Relaxed structures: FeCO3

In FeCO3, the spins of the Fe atoms were started parallel, alternating in sign from one plane of Fe to the next, or absent. The atoms, the lattice and the sizes of the moments relaxed in each state.

FeCO3 (R-3c), spins ferromagnetic, relaxed in PBEsol (Quantum ESPRESSO):
{"group": "R-3c", "cell": {"a": 4.675, "c": 14.89}, "sites": [["C", "6a", 0, 0, 0.25], ["Fe", "6b", 0, 0, 0], ["O", "18e", 0, 0.2767, 0.25]]}

FeCO3 (R-3c), spins alternating (0001) planes, relaxed in PBEsol (Quantum ESPRESSO):
{"group": "R-3c", "cell": {"a": 4.662, "c": 14.981}, "sites": [["C", "6a", 0, 0, 0.25], ["Fe", "6b", 0, 0, 0], ["O", "18e", 0, 0.2776, 0.25]]}

FeCO3 (started in R-3c), spins alternating (10-10) planes, relaxed in PBEsol (Quantum ESPRESSO):
{"group": "C2/c", "cell": {"a": 8.064, "b": 4.675, "c": 5.664, "beta": 118.42}, "sites": [["C", "4e", 0, 0.2484, 0.75], ["Fe", "4d", 0.25, 0.25, 0.5], ["O", "4e", 0, 0.0277, 0.25], ["O", "8f", 0.1394, 0.3866, 0.7506]]}

FeCO3 (R-3c), no spin, relaxed in PBEsol (Quantum ESPRESSO):
{"group": "R-3c", "cell": {"a": 4.465, "c": 13.826}, "sites": [["C", "6a", 0, 0, 0.25], ["Fe", "6b", 0, 0, 0], ["O", "18e", 0, 0.2904, 0.75]]}
